Computed properties of Cd5MgS2Se4 (P3m1)

Cd5MgS2Se4 was derived from Cd5ZnS2Se4 (P3m1; itself made from CdSe by substitution) by replacing Zn by Mg.

How was it computed?
Structure relaxed by PBEsol in the program VASP. Also run on that structure: the hybrid PBE0@PBE (GPAW). Relaxed separately: the machine-learned potential PET-OMat-S.

Computing times, on virtual CPUs of a shared server
Method | k-points | One run
PBEsol (VASP) | 7×7×1 | not given
r2SCAN+D3(BJ) (VASP) | 7×7×1 | not given
PBE0@PBE (GPAW) | 4×4×1 | 1.9 min on 4 CPUs
PET-OMat-S | n/a | under 1 s on 1 CPU
One run is the wall time to compute the 12-atom cell from scratch, at fixed geometry with those k-points, plus any analysis of its bands, orbitals and charges, which differs between methods.

The formation energy's elemental references include the S8 molecule.

Where are the atoms?
The crystal is trigonal (P3m1). Its primitive cell in POSCAR format:
Cd5MgS2Se4
1.0
4.2324 0 0
-2.1162 -3.6653 0
0 0 -20.673
S Mg Se Cd
2 1 4 5
Direct
0.3333 0.6667 0.3681
0.6667 0.3333 0.2091
0.6667 0.3333 0.0063
0.3333 0.6667 0.7086
0.6667 0.3333 0.8816
0.6667 0.3333 0.5358
0.3333 0.6667 0.0446
0.3333 0.6667 0.836
0.6667 0.3333 0.6634
0.3333 0.6667 0.4905
0.6667 0.3333 0.3318
0.3333 0.6667 0.1725

What does the calculation predict?
Method | Band gap (eV) | Formation energy (eV/atom) | Volume per atom (Å³) | Bulk modulus (GPa)
PBEsol | 0.76 | −0.683 | 26.72 | n/a
PBE0@PBE | 2.41 | n/a | n/a | n/a
PET-OMat-S | n/a | −0.731 | 28.13 | 47

In PBEsol the gap is direct; the valence edge is mainly Se p; the conduction edge is mainly Cd s and Se s.

What is known of its stability?
At 0 K, PET-OMat-S finds no imaginary vibration in a supercell of 48 atoms.